Relaxed structures: Mo2S3Se

In Mo2S3Se, every Mo atom was replaced by Zr, W or Re. Each began in the structure of Mo2S3Se, and the atoms and the lattice relaxed within its symmetry.

Zr2S3Se (P-3m1), held on the lattice of Mo2S3Se, relaxed in PBE+D3(BJ) (VASP):
{"group": "P-3m1", "cell": {"a": 3.179, "c": 24.487}, "sites": [["S", "2d", "1/3", "2/3", 0.0534], ["S", "2d", "1/3", "2/3", 0.1901], ["S", "2d", "1/3", "2/3", 0.7046], ["Se", "2d", "1/3", "2/3", 0.557], ["Zr", "2d", "1/3", "2/3", 0.3621], ["Zr", "2d", "1/3", "2/3", 0.8785]]}
